Relaxed structures: Hf6PtSn

The Sn and Pt atoms of Hf6PtSn were arranged in different patterns on the sites that they share. All patterns used one cell of 24 atoms with 6 of these sites, and the atoms and the lattice relaxed.

Hf6PtSn (R-3), relaxed in r2SCAN (VASP):
{"group": "R-3", "cell": {"a": 7.726, "c": 9.465}, "sites": [["Hf", "18f", 0.0043, 0.252, 0.7522], ["Pt", "3a", 0, 0, 0], ["Sn", "3b", 0, 0, 0.5]]}

Hf6PtSn (R-3), relaxed in PBEsol (VASP):
{"group": "R-3", "cell": {"a": 7.655, "c": 9.377}, "sites": [["Hf", "18f", 0.0038, 0.2518, 0.752], ["Pt", "3a", 0, 0, 0], ["Sn", "3b", 0, 0, 0.5]]}

Hf6PtSn (P3), relaxed in PBEsol (VASP):
{"group": "P3", "cell": {"a": 7.671, "c": 9.365}, "sites": [["Hf", "3d", 0.0106, 0.2648, 0.0771], ["Hf", "3d", 0.0886, 0.4261, 0.7474], ["Hf", "3d", 0.0959, 0.667, 0.2507], ["Hf", "3d", 0.2646, 0.2629, 0.5833], ["Hf", "3d", 0.4192, 0.0767, 0.4273], ["Hf", "3d", 0.4192, 0.3345, 0.9149], ["Pt", "1b", "1/3", "2/3", 0.5005], ["Pt", "1b", "1/3", "2/3", 0.9968], ["Pt", "1c", "2/3", "1/3", 0.668], ["Sn", "1a", 0, 0, 0.3322], ["Sn", "1a", 0, 0, 0.8286], ["Sn", "1c", "2/3", "1/3", 0.172]]}

Hf6PtSn (P-3), relaxed in PBEsol (VASP):
{"group": "P-3", "cell": {"a": 7.652, "c": 9.41}, "sites": [["Hf", "6g", 0.0101, 0.2563, 0.7404], ["Hf", "6g", 0.0776, 0.4086, 0.4216], ["Hf", "6g", 0.0888, 0.6626, 0.9104], ["Pt", "1b", 0, 0, 0.5], ["Pt", "2d", "1/3", "2/3", 0.6627], ["Sn", "1a", 0, 0, 0], ["Sn", "2d", "1/3", "2/3", 0.1707]]}
